Relaxed structures: ScCo2Sn

In ScCo2Sn, one Sc atom in 8 was replaced by Lu, Hf or Ta. All runs used one cell of 32 atoms, in which the atoms and the lattice relaxed.

Lu substituting for Sc in ScCo2Sn (Fm-3m), 1 in 8, spin-polarized, relaxed in PBEsol (VASP):
{"group": "Fm-3m", "cell": {"a": 12.273}, "sites": [["Co", "32f", 0.1252, 0.1252, 0.3748], ["Co", "32f", 0.1266, 0.1266, 0.1266], ["Lu", "4a", 0, 0, 0], ["Sc", "4b", 0, 0, 0.5], ["Sc", "24d", 0, 0.25, 0.25], ["Sn", "8c", 0.25, 0.25, 0.25], ["Sn", "24e", 0, 0, 0.2512]]}

Hf substituting for Sc in ScCo2Sn (Fm-3m), 1 in 8, spin-polarized, relaxed in PBEsol (VASP):
{"group": "Fm-3m", "cell": {"a": 12.251}, "sites": [["Co", "32f", 0.1239, 0.1239, 0.1239], ["Co", "32f", 0.1252, 0.1252, 0.3748], ["Hf", "4a", 0, 0, 0], ["Sc", "4b", 0, 0, 0.5], ["Sc", "24d", 0, 0.25, 0.25], ["Sn", "8c", 0.25, 0.25, 0.25], ["Sn", "24e", 0, 0, 0.2515]]}

Ta substituting for Sc in ScCo2Sn (Fm-3m), 1 in 8, spin-polarized, relaxed in PBEsol (VASP):
{"group": "Fm-3m", "cell": {"a": 12.239}, "sites": [["Co", "32f", 0.1215, 0.1215, 0.1215], ["Co", "32f", 0.1252, 0.1252, 0.3748], ["Sc", "4b", 0, 0, 0.5], ["Sc", "24d", 0, 0.25, 0.25], ["Sn", "8c", 0.25, 0.25, 0.25], ["Sn", "24e", 0, 0, 0.2519], ["Ta", "4a", 0, 0, 0]]}
